Relaxed structures: Ba3CuIn

One point defect at a time was put into Ba3CuIn: Cu vacancy; Ba vacancy (4-fold site). The perfect cell has 30 atoms. Its lattice was held, and the atoms relaxed.

Ba3CuIn (C2/m), relaxed in PBEsol:
{"group": "C2/m", "cell": {"a": 19.066, "b": 4.28, "c": 9.7, "beta": 91.2}, "sites": [["Ba", "4i", 0.0404, 0, 0.3212], ["Ba", "4i", 0.1094, 0.5, 0.9459], ["Ba", "4i", 0.2489, 0.5, 0.3016], ["Cu", "4i", 0.227, 0, 0.0385], ["In", "4i", 0.1081, 0.5, 0.5814]]}

Ba3CuIn (C2/m), relaxed in r2SCAN+D3(BJ)-ATM:
{"group": "C2/m", "cell": {"a": 19.559, "b": 4.337, "c": 9.874, "beta": 91.93}, "sites": [["Ba", "4i", 0.0376, 0, 0.327], ["Ba", "4i", 0.1101, 0.5, 0.9451], ["Ba", "4i", 0.2477, 0.5, 0.3033], ["Cu", "4i", 0.229, 0, 0.0353], ["In", "4i", 0.112, 0.5, 0.5826]]}

A neutral Cu vacancy in Ba3CuIn (C2/m), 30-atom cell, relaxed in r2SCAN:
29
Lattice="0.3685 0 -9.9498 -9.8732 -6.5654 0.0328 -9.8732 6.5654 0.0328" pbc="T T T"
Cu -5.016 -2.195 -9.613
Cu -5.016 2.195 -9.613
Ba -11.753 -4.339 -9.418
Ba -11.753 4.339 -9.418
Ba -11.727 0 -9.225
Ba -14.606 -2.082 -6.933
Ba -4.589 0 -6.92
Ba -14.606 2.082 -6.933
Ba -19.087 0 -6.788
Ba -8.746 -2.32 -6.478
Ba -8.746 2.32 -6.478
In -11.924 -4.149 -5.767
In -11.924 4.149 -5.767
In -11.754 0 -5.686
In -7.397 -5.002 -4.204
In -7.397 5.002 -4.204
In -7.643 0 -3.955
Ba -0.817 0 -3.353
Ba -4.944 -2.267 -3.066
Ba -10.484 -2.192 -3.131
Ba -10.484 2.192 -3.131
Ba -4.944 2.267 -3.066
Ba -14.318 0 -2.819
Ba -7.603 -4.419 -0.669
Ba -7.603 4.419 -0.669
Ba -7.704 0 -0.361
Cu -4.56 0 -0.386
Cu -14.303 -2.256 -0.349
Cu -14.303 2.256 -0.349

A neutral Cu vacancy in Ba3CuIn (C2/m), 30-atom cell, relaxed in PBEsol:
29
Lattice="0.2639 0 -9.6965 -9.5326 -6.4202 -0.0593 -9.5326 6.4202 -0.0593" pbc="T T T"
Cu -4.974 -2.17 -9.359
Cu -4.974 2.17 -9.359
Ba -11.404 -4.234 -9.289
Ba -11.404 4.234 -9.289
Ba -11.359 0 -9.144
Ba -14.167 -2.02 -6.914
Ba -14.167 2.02 -6.914
Ba -18.508 0 -6.817
Ba -4.498 0 -6.788
Ba -8.435 -2.26 -6.499
Ba -8.435 2.26 -6.499
In -11.52 -3.997 -5.719
In -11.3 0 -5.65
In -11.52 3.997 -5.719
In -7.302 -4.838 -4.156
In -7.302 4.838 -4.156
In -7.428 0 -3.999
Ba -0.93 0 -3.21
Ba -10.138 -2.168 -3.095
Ba -10.138 2.168 -3.095
Ba -4.792 -2.226 -2.997
Ba -4.792 2.226 -2.997
Ba -13.895 0 -2.943
Ba -7.38 -4.353 -0.669
Ba -7.38 4.353 -0.669
Cu -13.788 -2.149 -0.491
Ba -7.456 0 -0.452
Cu -13.788 2.149 -0.491
Cu -4.356 0 -0.433

A neutral Ba vacancy (4-fold site) in Ba3CuIn (C2/m), 30-atom cell, relaxed in r2SCAN:
29
Lattice="0.3685 0 -9.9498 -9.8732 -6.5654 0.0328 -9.8732 6.5654 0.0328" pbc="T T T"
Cu -5.203 -2.199 -9.601
Cu -5.203 2.199 -9.601
Cu -14.564 0 -9.546
Ba -11.866 -4.386 -9.377
Ba -11.866 4.386 -9.377
Ba -5.022 0 -7.057
Ba -14.119 -2.053 -6.835
Ba -18.879 0 -6.782
Ba -14.119 2.053 -6.835
Ba -8.692 -2.52 -6.566
Ba -8.692 2.52 -6.566
In -12.057 -4.85 -5.77
In -12.057 4.85 -5.77
In -11.164 0 -5.543
In -17.032 -1.572 -4.194
In -17.032 1.572 -4.194
In -8.136 0 -4.08
Ba -10.585 -2.596 -3.27
Ba -0.475 0 -3.256
Ba -10.585 2.596 -3.27
Ba -5.173 -2.133 -3.072
Ba -5.173 2.133 -3.072
Ba -14.107 0 -2.676
Ba -7.547 -4.5 -0.627
Ba -7.547 4.5 -0.627
Ba -8.129 0 -0.418
Cu -14.417 -2.269 -0.259
Cu -4.874 0 -0.333
Cu -14.417 2.269 -0.259

A neutral Ba vacancy (4-fold site) in Ba3CuIn (C2/m), 30-atom cell, relaxed in PBEsol:
29
Lattice="0.2639 0 -9.6965 -9.5326 -6.4202 -0.0593 -9.5326 6.4202 -0.0593" pbc="T T T"
Cu -14.204 0 -9.478
Ba -11.491 -4.304 -9.251
Cu -5.148 -2.165 -9.318
Cu -5.148 2.165 -9.318
Ba -11.491 4.304 -9.251
Ba -13.757 -2.016 -6.871
Ba -4.91 0 -6.861
Ba -13.757 2.016 -6.871
Ba -18.177 0 -6.824
Ba -8.425 -2.478 -6.531
Ba -8.425 2.478 -6.531
In -11.63 -4.686 -5.73
In -11.63 4.686 -5.73
In -10.839 0 -5.572
In -16.567 -1.599 -4.23
In -16.567 1.599 -4.23
In -7.869 0 -4.066
Ba -10.27 -2.5 -3.223
Ba -10.27 2.5 -3.223
Ba -0.59 0 -3.112
Ba -4.963 -2.083 -2.99
Ba -4.963 2.083 -2.99
Ba -13.7 0 -2.845
Ba -7.339 -4.395 -0.672
Ba -7.339 4.395 -0.672
Cu -13.864 -2.228 -0.478
Cu -13.864 2.228 -0.478
Ba -7.874 0 -0.417
Cu -4.646 0 -0.349

A neutral Ba vacancy (4-fold site) in Ba3CuIn (C2/m), 30-atom cell, relaxed in r2SCAN+D3(BJ)-ATM:
29
Lattice="0.3323 0 -9.8682 -9.7793 -6.5054 0 -9.7793 6.5054 0" pbc="T T T"
Cu -5.212 -2.185 -9.506
Cu -14.452 0 -9.525
Cu -5.212 2.185 -9.506
Ba -11.769 -4.35 -9.332
Ba -11.769 4.35 -9.332
Ba -5.039 0 -6.991
Ba -14.01 -2.029 -6.833
Ba -18.699 0 -6.81
Ba -14.01 2.029 -6.833
Ba -8.626 -2.516 -6.557
Ba -8.626 2.516 -6.557
In -11.97 -4.82 -5.752
In -11.97 4.82 -5.752
In -11.064 0 -5.549
In -16.87 -1.562 -4.229
In -16.87 1.562 -4.229
In -8.076 0 -4.073
Ba -10.502 -2.58 -3.26
Ba -10.502 2.58 -3.26
Ba -0.48 0 -3.215
Ba -5.114 -2.101 -3.061
Ba -5.114 2.101 -3.061
Ba -13.955 0 -2.73
Ba -7.485 -4.458 -0.661
Ba -7.485 4.458 -0.661
Ba -8.114 0 -0.416
Cu -14.258 -2.257 -0.331
Cu -4.838 0 -0.341
Cu -14.258 2.257 -0.331
